Relaxed structures: In2HfO5

The outermost plane of In on both faces of a (001) film of In2HfO5 was replaced by Sc, V or Ga. The film has 16 atoms in its cell. They relaxed, at the in-plane lattice that an earlier step gave it.

A (001) film of In2HfO5, about 11 Å thick (on the ordered crystal's own axes), relaxed in PBEsol (our DFT code):
16
Lattice="5.7385 -0.0002 0 -1.3559 3.7047 0 0 0 22.4063" pbc="T T F"
O 0.704 0.258 6.942
O 3.331 1.219 6.97
In 3.243 3.287 7.019
Hf 1.836 0.672 8.446
O 1.8 2.759 8.573
O 0.439 0.161 9.847
O 3.018 1.105 10.339
In 2.989 3.194 10.628
In 1.394 0.51 11.779
O 1.364 2.6 12.068
O 3.943 3.544 12.56
O 2.583 0.945 13.833
Hf 2.547 3.033 13.96
In 1.14 0.417 15.387
O 1.052 2.485 15.436
O 3.678 3.447 15.464

A (001) film of In2HfO5, about 11 Å thick (on the ordered crystal's own axes), relaxed in r2SCAN (VASP):
16
Lattice="5.7385 -0.0002 0 -1.3559 3.7047 0 0 0 22.4063" pbc="T T F"
O 0.705 0.258 6.95
O 3.334 1.22 6.972
In 3.239 3.286 7.009
Hf 1.836 0.672 8.447
O 1.791 2.756 8.573
O 0.445 0.163 9.845
O 3.023 1.106 10.333
In 2.989 3.194 10.62
In 1.394 0.51 11.787
O 1.36 2.598 12.074
O 3.938 3.542 12.561
O 2.592 0.949 13.833
Hf 2.546 3.032 13.96
In 1.144 0.419 15.397
O 1.048 2.484 15.434
O 3.677 3.446 15.457

A (001) film of In2HfO5, about 11 Å thick (on the ordered crystal's own axes), with Sc for the outermost In, relaxed in PBEsol (our DFT code):
16
Lattice="5.7385 -0.0002 0 -1.3559 3.7047 0 0 0 21.5212" pbc="T T F"
O 3.115 1.14 6.366
Sc 2.987 3.194 6.47
O 0.355 0.13 6.697
Hf 1.752 0.641 7.966
O 1.745 2.739 8.051
O 0.449 0.164 9.458
O 2.983 1.092 9.832
In 2.982 3.192 10.166
In 1.401 0.513 11.355
O 1.4 2.613 11.689
O 3.933 3.54 12.063
O 2.637 0.965 13.471
Hf 2.63 3.063 13.555
O 4.028 3.575 14.824
Sc 1.395 0.511 15.051
O 1.268 2.565 15.155

A (001) film of In2HfO5, about 11 Å thick (on the ordered crystal's own axes), with Sc for the outermost In, relaxed in r2SCAN (VASP):
16
Lattice="5.7385 -0.0002 0 -1.3559 3.7047 0 0 0 21.5212" pbc="T T F"
O 3.124 1.143 6.374
Sc 3.005 3.2 6.462
O 0.386 0.141 6.684
Hf 1.759 0.644 7.974
O 1.743 2.739 8.059
O 0.456 0.167 9.455
O 2.992 1.095 9.832
In 2.982 3.192 10.157
In 1.4 0.512 11.364
O 1.39 2.609 11.689
O 3.927 3.538 12.066
O 2.639 0.966 13.462
Hf 2.624 3.061 13.547
O 3.997 3.563 14.837
Sc 1.377 0.504 15.059
O 1.259 2.561 15.147

A (001) film of In2HfO5, about 11 Å thick (on the ordered crystal's own axes), with V for the outermost In, spin-polarized, relaxed in PBEsol (our DFT code):
16
Lattice="5.7385 -0.0002 0 -1.3559 3.7047 0 0 0 21.5212" pbc="T T F"
O 3.299 1.208 6.647
O 0.322 0.118 6.693
V 3.08 3.228 6.663
Hf 1.779 0.651 7.983
O 1.694 2.721 8.007
O 0.459 0.168 9.467
O 2.963 1.084 9.833
In 2.991 3.195 10.147
In 1.391 0.509 11.374
O 1.42 2.62 11.688
O 3.923 3.536 12.055
O 2.688 0.984 13.514
Hf 2.603 3.053 13.538
O 4.061 3.587 14.828
V 1.302 0.477 14.858
O 1.083 2.497 14.874

A (001) film of In2HfO5, about 11 Å thick (on the ordered crystal's own axes), with V for the outermost In, spin-polarized, relaxed in r2SCAN (VASP):
16
Lattice="5.7385 -0.0002 0 -1.3559 3.7047 0 0 0 21.5212" pbc="T T F"
O 3.274 1.198 6.594
V 3.08 3.228 6.625
O 0.348 0.127 6.703
Hf 1.788 0.654 7.987
O 1.718 2.729 8.033
O 0.465 0.17 9.462
O 2.977 1.09 9.834
In 2.991 3.195 10.143
In 1.391 0.509 11.378
O 1.405 2.615 11.687
O 3.918 3.534 12.059
O 2.664 0.975 13.488
Hf 2.595 3.05 13.534
O 4.035 3.577 14.818
V 1.302 0.477 14.897
O 1.109 2.506 14.927

A (001) film of In2HfO5, about 11 Å thick (on the ordered crystal's own axes), with Ga for the outermost In, relaxed in PBEsol (our DFT code):
16
Lattice="5.7385 -0.0002 0 -1.3559 3.7047 0 0 0 21.5212" pbc="T T F"
O 3.318 1.214 6.592
O 0.398 0.146 6.659
Ga 3.115 3.241 6.722
Hf 1.762 0.645 7.942
O 1.765 2.746 8.003
O 0.45 0.165 9.448
O 2.967 1.086 9.837
In 2.985 3.193 10.176
In 1.398 0.512 11.345
O 1.415 2.618 11.684
O 3.933 3.54 12.073
O 2.617 0.958 13.518
Hf 2.62 3.059 13.579
Ga 1.268 0.464 14.799
O 1.065 2.49 14.929
O 3.985 3.559 14.862

A (001) film of In2HfO5, about 11 Å thick (on the ordered crystal's own axes), with Ga for the outermost In, relaxed in r2SCAN (VASP):
16
Lattice="5.7385 -0.0002 0 -1.3559 3.7047 0 0 0 21.5212" pbc="T T F"
O 3.321 1.216 6.59
O 0.405 0.148 6.667
Ga 3.117 3.241 6.713
Hf 1.767 0.647 7.945
O 1.766 2.747 8.005
O 0.459 0.168 9.447
O 2.977 1.09 9.834
In 2.986 3.193 10.166
In 1.396 0.511 11.355
O 1.406 2.615 11.687
O 3.924 3.536 12.074
O 2.617 0.958 13.517
Hf 2.615 3.058 13.576
Ga 1.266 0.463 14.808
O 1.061 2.489 14.932
O 3.978 3.556 14.854
